Relaxed structures: WMoO6

In WMoO6, one W atom in 4 was replaced by V or Nb. All runs used one cell of 32 atoms, in which the atoms and the lattice relaxed.

V substituting for W in WMoO6 (P4/nmm), 1 in 4, spin-polarized, relaxed in PBEsol (VASP):
{"group": "I4mm", "cell": {"a": 7.463, "c": 15.931}, "sites": [["Mo", "2a", 0, 0, 0.3547], ["Mo", "2a", 0, 0, 0.8562], ["Mo", "4b", 0, 0.5, 0.1435], ["O", "2a", 0, 0, 0.0026], ["O", "2a", 0, 0, 0.248], ["O", "2a", 0, 0, 0.4965], ["O", "2a", 0, 0, 0.7481], ["O", "4b", 0, 0.5, 0.0025], ["O", "4b", 0, 0.5, 0.2524], ["O", "8d", 0, 0.2483, 0.8752], ["O", "8d", 0, 0.2493, 0.1257], ["O", "8d", 0, 0.2497, 0.6254], ["O", "8d", 0, 0.2499, 0.374], ["V", "2a", 0, 0, 0.1045], ["W", "2a", 0, 0, 0.6058], ["W", "4b", 0, 0.5, 0.3928]]}

Nb substituting for W in WMoO6 (P4/nmm), 1 in 4, spin-polarized, relaxed in PBEsol (VASP):
{"group": "I4mm", "cell": {"a": 7.526, "c": 15.922}, "sites": [["Mo", "2a", 0, 0, 0.3577], ["Mo", "2a", 0, 0, 0.8583], ["Mo", "4b", 0, 0.5, 0.1443], ["Nb", "2a", 0, 0, 0.1029], ["O", "2a", 0, 0, 0.2499], ["O", "2a", 0, 0, 0.4992], ["O", "2a", 0, 0, 0.7488], ["O", "2a", 0, 0, 0.9913], ["O", "4b", 0, 0.5, 0.0019], ["O", "4b", 0, 0.5, 0.2532], ["O", "8d", 0, 0.2491, 0.3753], ["O", "8d", 0, 0.2494, 0.6272], ["O", "8d", 0, 0.2503, 0.8729], ["O", "8d", 0, 0.2567, 0.1245], ["W", "2a", 0, 0, 0.6093], ["W", "4b", 0, 0.5, 0.392]]}
